Relaxed structures: BaPt2In

Films of BaPt2In were cut with (10-10) or (11-20) faces. Each has the bulk's composition, and bare surfaces. Indices refer to the conventional cell of the ordered crystal (P63/mmc). The in-plane lattice was held at the bulk's, and all atoms relaxed.

BaPt2In (P63/mmc), relaxed in PBEsol:
{"group": "P6_3/mmc", "cell": {"a": 4.631, "c": 10.852}, "sites": [["Ba", "2c", "1/3", "2/3", 0.25], ["In", "2a", 0, 0, 0], ["Pt", "4f", "1/3", "2/3", 0.5413]]}

The (10-10) surface of BaPt2In (P63/mmc), 12.0 Å film, relaxed in r2SCAN:
24
Lattice="4.6557 0 0 0 11.0676 0 0 0 23.6931" pbc="T T F"
Ba 0 2.767 6.629
Pt 0 5.881 6.669
Pt 0 10.721 6.669
In 2.328 0.131 7.807
In 2.328 5.403 7.807
Ba 0 8.301 8.962
Pt 0 0.536 9.236
Pt 0 4.997 9.236
Pt 2.328 6.013 10.481
Pt 2.328 10.588 10.481
Ba 2.328 2.767 10.626
In 0 0 11.847
In 0 5.534 11.847
Ba 2.328 8.301 13.067
Pt 2.328 0.479 13.212
Pt 2.328 5.054 13.212
Pt 0 6.07 14.457
Pt 0 10.531 14.457
Ba 0 2.767 14.731
In 2.328 5.664 15.886
In 2.328 10.937 15.886
Pt 0 0.347 17.024
Pt 0 5.187 17.024
Ba 0 8.301 17.064

The (10-10) surface of BaPt2In (P63/mmc), 12.0 Å film, relaxed in PBEsol:
24
Lattice="4.6324 0 0 0 10.8473 0 0 0 23.6931" pbc="T T F"
Ba 0 2.712 6.654
Pt 0 5.768 6.687
Pt 0 10.503 6.687
In 2.316 0.11 7.821
In 2.316 5.314 7.821
Ba 0 8.136 8.99
Pt 0 0.536 9.245
Pt 0 4.888 9.245
Pt 2.316 5.887 10.489
Pt 2.316 10.384 10.489
Ba 2.316 2.712 10.618
In 0 0 11.847
In 0 5.424 11.847
Ba 2.316 8.136 13.075
Pt 2.316 0.464 13.205
Pt 2.316 4.96 13.205
Pt 0 5.96 14.448
Pt 0 10.311 14.448
Ba 0 2.712 14.704
In 2.316 5.533 15.872
In 2.316 10.738 15.872
Pt 0 0.344 17.006
Pt 0 5.08 17.006
Ba 0 8.136 17.039

The (11-20) surface of BaPt2In (P63/mmc), 11.6 Å film, relaxed in r2SCAN:
40
Lattice="11.0676 0 0 0 8.064 0 0 0 22.2605" pbc="T T F"
Ba 8.301 0.905 6.072
Ba 2.767 7.159 6.072
In 0 4.032 6.428
In 5.534 4.032 6.428
Pt 0.217 1.341 6.546
Pt 5.317 1.341 6.546
Pt 5.751 6.723 6.546
Pt 10.85 6.723 6.546
Ba 2.767 2.769 8.726
Ba 8.301 5.295 8.726
Pt 6.022 2.712 8.824
Pt 10.579 2.712 8.824
Pt 0.489 5.352 8.824
Pt 5.045 5.352 8.824
In 0 0 8.865
In 5.534 0 8.865
Ba 8.301 1.339 11.13
Pt 0.516 1.358 11.13
Pt 5.017 1.358 11.13
In 0 4.032 11.13
In 5.534 4.032 11.13
Ba 2.767 6.725 11.13
Pt 6.05 6.706 11.13
Pt 10.551 6.706 11.13
In 0 0 13.395
In 5.534 0 13.395
Pt 6.022 2.712 13.436
Pt 10.579 2.712 13.436
Pt 0.489 5.352 13.436
Pt 5.045 5.352 13.436
Ba 2.767 2.769 13.534
Ba 8.301 5.295 13.534
Pt 0.217 1.341 15.714
Pt 5.317 1.341 15.714
Pt 5.751 6.723 15.714
Pt 10.85 6.723 15.714
In 0 4.032 15.832
In 5.534 4.032 15.832
Ba 8.301 0.905 16.189
Ba 2.767 7.159 16.189

The (11-20) surface of BaPt2In (P63/mmc), 11.6 Å film, relaxed in PBEsol:
40
Lattice="10.8473 0 0 0 8.0236 0 0 0 22.2605" pbc="T T F"
Ba 8.136 0.863 6.081
Ba 2.712 7.16 6.081
In 0 4.012 6.431
In 5.424 4.012 6.431
Pt 0.204 1.335 6.561
Pt 5.22 1.335 6.561
Pt 5.628 6.688 6.561
Pt 10.643 6.688 6.561
Ba 2.712 2.753 8.74
Ba 8.136 5.271 8.74
Pt 5.899 2.7 8.83
Pt 10.372 2.7 8.83
Pt 0.475 5.324 8.83
Pt 4.949 5.324 8.83
In 0 0 8.872
In 5.424 0 8.872
Ba 8.136 1.339 11.13
Pt 0.501 1.35 11.13
Pt 4.923 1.35 11.13
In 0 4.012 11.13
In 5.424 4.012 11.13
Ba 2.712 6.684 11.13
Pt 5.925 6.673 11.13
Pt 10.346 6.673 11.13
In 0 0 13.388
In 5.424 0 13.388
Pt 5.899 2.7 13.431
Pt 10.372 2.7 13.431
Pt 0.475 5.324 13.431
Pt 4.949 5.324 13.431
Ba 2.712 2.753 13.521
Ba 8.136 5.271 13.521
Pt 0.204 1.335 15.7
Pt 5.22 1.335 15.7
Pt 5.628 6.688 15.7
Pt 10.643 6.688 15.7
In 0 4.012 15.83
In 5.424 4.012 15.83
Ba 8.136 0.863 16.179
Ba 2.712 7.16 16.179
